Tetragonal Pd5Co2Sn from first principles

Pd5Co2Sn was built from Ni5Cu2Sn (I4/mmm) by replacing Cu by Co, then replacing Ni by Pd.

The geometry is from r2SCAN (our DFT code, 500 eV cutoff) under symmetry constraints. Values from the hybrid HSE06 (our DFT code) and PBEsol (our DFT code) follow a separate relaxation.

Computing times, on virtual CPUs of a shared AMD EPYC server
Method | k-points | One run
r2SCAN (our DFT code) | 11×11×11 | 2.2 min on 2 CPUs
PBEsol (our DFT code) | 11×11×11 | 2 min on 1 CPU
MS-B86bl (VASP) | 11×11×11 | not given
r2SCAN (our DFT code, second run) | 11×11×11 | 77 s on 2 CPUs
HSE06 (our DFT code) | 9×9×9 | 87 s on 16 CPUs
PBEsol+DMFT (w2dynamics) | 10×10×10 | not given
One run is the wall time to compute the 8-atom cell from scratch, at fixed geometry with those k-points, plus any analysis of its bands, orbitals and charges, which differs between methods. DMFT's k-points and times are for primitive cells, which can have fewer atoms, and one run covers its bands and all the iterations of its loop.

r2SCAN tends to overstate a metal's moments. HSE06 tends to make a metal's bands too wide and its moments too large, so a GGA is often nearer to measurement. Bulk Pd5Co2Sn was computed with parallel spins. At its relaxed geometry under PBEsol, the lower of two antiparallel starts ends within 15 meV per magnetic atom, so the true order is left open.

Property | r2SCAN | HSE06 | PBEsol
Formation energy (eV/atom) | −0.211 | −0.532 | −0.195
Spin moment per atom (μB) | 0.60 | 0.64 | 0.57
Volume per atom (Å³) | 14.64 | 15.08 | 14.22
Bulk modulus (GPa) | 168 | n/a | 191

It has no band gap in r2SCAN, and the states at the Fermi level are mainly Co d and Pd d. It has none in HSE06 either. The hybrid HISS in our DFT code has no result, as its relaxation didn't settle in 14 steps. Dynamical mean-field theory (PBEsol+DMFT in w2dynamics; U = 7.3 eV and J = 0.88 eV on Co d; U = 5.1 eV and J = 0.7 eV on Pd d) describes the paramagnet at 600 K. Such results depend on U and J. The paramagnet is a bad metal, in which d electrons of Co scatter too strongly to form quasiparticles, so it has no mass enhancement. It has unscreened d moments of up to 1.9 μB.

At 0 K, PBEsol finds no imaginary vibration at the zone centre, though the machine-learned potential MACE-MPA-0 finds it unstable, with imaginary vibration in a supercell of 32 atoms (down to 55i cm⁻¹).

The crystal is tetragonal (I4/mmm). Its primitive cell in fractional coordinates:
a, b, c = 3.929, 3.929, 8.083 Å; α, β, γ = 104.07°, 104.07°, 90°
Pd 0 0 0
Pd 0.8644 0.3644 0.7289
Pd 0.1356 0.6356 0.2711
Pd 0.3644 0.8644 0.7289
Pd 0.6356 0.1356 0.2711
Co 0.7506 0.7506 0.5012
Co 0.2494 0.2494 0.4988
Sn 0.5 0.5 0